Relaxed structures: SbSeCl

Biaxial strain was applied to SbSeCl in the (100) plane. Positive strain is tensile. Indices refer to the conventional cell of the ordered crystal (C2/m). The atoms and the rest of the lattice relaxed, so that the only stress is the imposed one.

SbSeCl (C2/m), relaxed in r2SCAN+rVV10 (our DFT code):
{"group": "C2/m", "cell": {"a": 12.409, "b": 3.947, "c": 8.402, "beta": 126.92}, "sites": [["Cl", "4i", 0.0625, 0.5, 0.847], ["Sb", "4i", 0.1331, 0, 0.2534], ["Se", "4i", 0.1722, 0, 0.5965]]}

SbSeCl (C2/m), relaxed in LDA (CP2K):
{"group": "C2/m", "cell": {"a": 12.036, "b": 3.902, "c": 8.038, "beta": 125.4}, "sites": [["Cl", "4i", 0.0657, 0.5, 0.8497], ["Sb", "4i", 0.1363, 0, 0.2481], ["Se", "4i", 0.1679, 0, 0.6015]]}

SbSeCl (C2/m), +1% biaxial strain in the (100) plane, relaxed in HSE06+D3 (VASP):
{"group": "C2/m", "cell": {"a": 12.699, "b": 3.982, "c": 8.697, "beta": 128.79}, "sites": [["Cl", "4i", 0.058, 0.5, 0.8468], ["Sb", "4i", 0.1308, 0, 0.2569], ["Se", "4i", 0.1756, 0, 0.5923]]}

SbSeCl (C2/m), +1% biaxial strain in the (100) plane, relaxed in rVV10 (our DFT code):
{"group": "C2/m", "cell": {"a": 12.3, "b": 4.05, "c": 8.433, "beta": 125.99}, "sites": [["Cl", "4i", 0.0683, 0.5, 0.8526], ["Sb", "4i", 0.1333, 0, 0.2537], ["Se", "4i", 0.1704, 0, 0.6009]]}

SbSeCl (C2/m), +1% biaxial strain in the (100) plane, relaxed in r2SCAN+D3(BJ) (our DFT code):
{"group": "C2/m", "cell": {"a": 12.408, "b": 3.988, "c": 8.503, "beta": 127.49}, "sites": [["Cl", "4i", 0.0628, 0.5, 0.8475], ["Sb", "4i", 0.1318, 0, 0.2549], ["Se", "4i", 0.173, 0, 0.5954]]}

SbSeCl (C2/m), +1% biaxial strain in the (100) plane, relaxed in r2SCAN+rVV10 (our DFT code):
{"group": "C2/m", "cell": {"a": 12.393, "b": 3.986, "c": 8.485, "beta": 127.43}, "sites": [["Cl", "4i", 0.0633, 0.5, 0.8481], ["Sb", "4i", 0.132, 0, 0.2544], ["Se", "4i", 0.1726, 0, 0.5954]]}

SbSeCl (C2/m), +2% biaxial strain in the (100) plane, relaxed in HSE06+D3 (VASP):
{"group": "C2/m", "cell": {"a": 12.703, "b": 4.021, "c": 8.784, "beta": 129.3}, "sites": [["Cl", "4i", 0.0583, 0.5, 0.8476], ["Sb", "4i", 0.13, 0, 0.2581], ["Se", "4i", 0.176, 0, 0.5911]]}

SbSeCl (C2/m), +2% biaxial strain in the (100) plane, relaxed in rVV10 (our DFT code):
{"group": "C2/m", "cell": {"a": 12.27, "b": 4.091, "c": 8.516, "beta": 126.54}, "sites": [["Cl", "4i", 0.0696, 0.5, 0.8536], ["Sb", "4i", 0.1316, 0, 0.2549], ["Se", "4i", 0.1713, 0, 0.6005]]}

SbSeCl (C2/m), +2% biaxial strain in the (100) plane, relaxed in r2SCAN+D3(BJ) (our DFT code):
{"group": "C2/m", "cell": {"a": 12.404, "b": 4.027, "c": 8.587, "beta": 128.04}, "sites": [["Cl", "4i", 0.0634, 0.5, 0.8486], ["Sb", "4i", 0.1308, 0, 0.256], ["Se", "4i", 0.1736, 0, 0.5944]]}

SbSeCl (C2/m), +2% biaxial strain in the (100) plane, relaxed in r2SCAN+rVV10 (our DFT code):
{"group": "C2/m", "cell": {"a": 12.387, "b": 4.026, "c": 8.569, "beta": 127.98}, "sites": [["Cl", "4i", 0.0639, 0.5, 0.8492], ["Sb", "4i", 0.131, 0, 0.2555], ["Se", "4i", 0.1732, 0, 0.5944]]}

SbSeCl (C2/m), +3% biaxial strain in the (100) plane, relaxed in HSE06+D3 (VASP):
{"group": "C2/m", "cell": {"a": 12.711, "b": 4.061, "c": 8.87, "beta": 129.82}, "sites": [["Cl", "4i", 0.0585, 0.5, 0.8483], ["Sb", "4i", 0.1293, 0, 0.2592], ["Se", "4i", 0.1764, 0, 0.59]]}

SbSeCl (C2/m), +3% biaxial strain in the (100) plane, relaxed in rVV10 (our DFT code):
{"group": "C2/m", "cell": {"a": 12.248, "b": 4.131, "c": 8.599, "beta": 127.12}, "sites": [["Cl", "4i", 0.0709, 0.5, 0.8544], ["Sb", "4i", 0.1297, 0, 0.2561], ["Se", "4i", 0.1723, 0, 0.6004]]}

SbSeCl (C2/m), +3% biaxial strain in the (100) plane, relaxed in r2SCAN+D3(BJ) (our DFT code):
{"group": "C2/m", "cell": {"a": 12.408, "b": 4.067, "c": 8.671, "beta": 128.59}, "sites": [["Cl", "4i", 0.0638, 0.5, 0.8494], ["Sb", "4i", 0.1298, 0, 0.257], ["Se", "4i", 0.1742, 0, 0.5935]]}

SbSeCl (C2/m), +3% biaxial strain in the (100) plane, relaxed in r2SCAN+rVV10 (our DFT code):
{"group": "C2/m", "cell": {"a": 12.39, "b": 4.065, "c": 8.653, "beta": 128.54}, "sites": [["Cl", "4i", 0.0644, 0.5, 0.8502], ["Sb", "4i", 0.13, 0, 0.2565], ["Se", "4i", 0.1738, 0, 0.5935]]}

SbSeCl (C2/m), +3% biaxial strain in the (100) plane, relaxed in LDA (CP2K):
{"group": "C2/m", "cell": {"a": 11.944, "b": 4.019, "c": 8.277, "beta": 126.98}, "sites": [["Cl", "4i", 0.0696, 0.5, 0.8544], ["Sb", "4i", 0.1317, 0, 0.2514], ["Se", "4i", 0.1699, 0, 0.5994]]}

SbSeCl (C2/m), +3% biaxial strain in the (100) plane, other dimensions held, relaxed in HSE06+D3 (VASP):
{"group": "C2/m", "cell": {"a": 12.854, "b": 4.061, "c": 8.871, "beta": 129.07}, "sites": [["Cl", "4i", 0.0524, 0.5, 0.8411], ["Sb", "4i", 0.1313, 0, 0.2614], ["Se", "4i", 0.178, 0, 0.5916]]}

SbSeCl (C2/m), +3% biaxial strain in the (100) plane, other dimensions held, relaxed in rVV10 (our DFT code):
{"group": "C2/m", "cell": {"a": 12.465, "b": 4.131, "c": 8.601, "beta": 126.28}, "sites": [["Cl", "4i", 0.0625, 0.5, 0.8473], ["Sb", "4i", 0.1331, 0, 0.2581], ["Se", "4i", 0.173, 0, 0.6005]]}

SbSeCl (C2/m), +3% biaxial strain in the (100) plane, other dimensions held, relaxed in r2SCAN+D3(BJ) (our DFT code):
{"group": "C2/m", "cell": {"a": 12.555, "b": 4.067, "c": 8.672, "beta": 127.76}, "sites": [["Cl", "4i", 0.057, 0.5, 0.8429], ["Sb", "4i", 0.1325, 0, 0.2592], ["Se", "4i", 0.1749, 0, 0.5939]]}

SbSeCl (C2/m), +3% biaxial strain in the (100) plane, other dimensions held, relaxed in r2SCAN+rVV10 (our DFT code):
{"group": "C2/m", "cell": {"a": 12.54, "b": 4.065, "c": 8.654, "beta": 127.7}, "sites": [["Cl", "4i", 0.0575, 0.5, 0.8436], ["Sb", "4i", 0.1327, 0, 0.2586], ["Se", "4i", 0.1744, 0, 0.5938]]}
